Tetragonal CaZnSSe from first principles

This crystal was modelled from MgZnSSe (P-4m2; itself made from ZnS by substitution) by replacing Mg by Ca.

We optimised the atoms and lattice with plane-wave r2SCAN, keeping the symmetry. We then ran the hybrid HSE06 and the hybrid RS-DDH+SOC on the result. For comparison we relaxed it with PBEsol.

Computing times, on virtual CPUs of a shared AMD EPYC server
Method | k-points | One run
r2SCAN | 7×7×3 | 43 s on 1 CPU
PBEsol | 7×7×3 | 26 s on 1 CPU
r2SCAN+D4 | 7×7×3 | 29 s on 1 CPU
HSE06 | 4×4×2 | 68 s on 1 CPU
RS-DDH+SOC | 4×4×2 | 4.4 min on 4 CPUs
One run is the wall time to compute the 8-atom cell from scratch, at fixed geometry with those k-points, plus any analysis of its bands, orbitals and charges, which differs between methods. One run of RS-DDH+SOC leaves out the run for its permittivity.

The formation energy's elemental references include the S8 molecule. RS-DDH is a range-separated dielectric-dependent hybrid on PBE, with a quarter of exact exchange within the Thomas-Fermi range and a share 1/ε∞ beyond it. By the cell's electronic permittivity in r2SCAN, 1/ε∞ is 21.1%.

data_CaZnSSe
_symmetry_space_group_name_H-M 'P-4m2'
_symmetry_Int_Tables_number 115
_cell_length_a 4.15
_cell_length_b 4.15
_cell_length_c 12.346
_cell_angle_alpha 90
_cell_angle_beta 90
_cell_angle_gamma 90
loop_
_atom_site_label
_atom_site_fract_x
_atom_site_fract_y
_atom_site_fract_z
Ca1 0 0 0
Ca2 0 0 0.5
S1 0.5 0 0.3613
Zn1 0.5 0.5 0.2625
Se1 0 0.5 0.1518

Zn has 2 S at 2.41 and 2 Se at 2.48 Å.

Property | r2SCAN | HSE06 | PBEsol | RS-DDH+SOC
Band gap (eV) | 2.18 | 2.75 | 1.64 | 3.08
Formation energy (eV/atom) | −1.412 | n/a | −1.195 | n/a
Volume per atom (Å³) | 26.58 | n/a | 25.95 | n/a
Harmonic-mean electron mass (m_e) | 0.239 | n/a | 0.215 | n/a
Mean electronic permittivity | 4.73 | n/a | 5.33 | n/a
Highest TO phonon at Γ (cm⁻¹) | 335 | n/a | 331 | n/a

In r2SCAN the gap is direct; the valence edge is mainly Se p and S p.

At 0 K, r2SCAN finds a vibration that is very soft or unstable.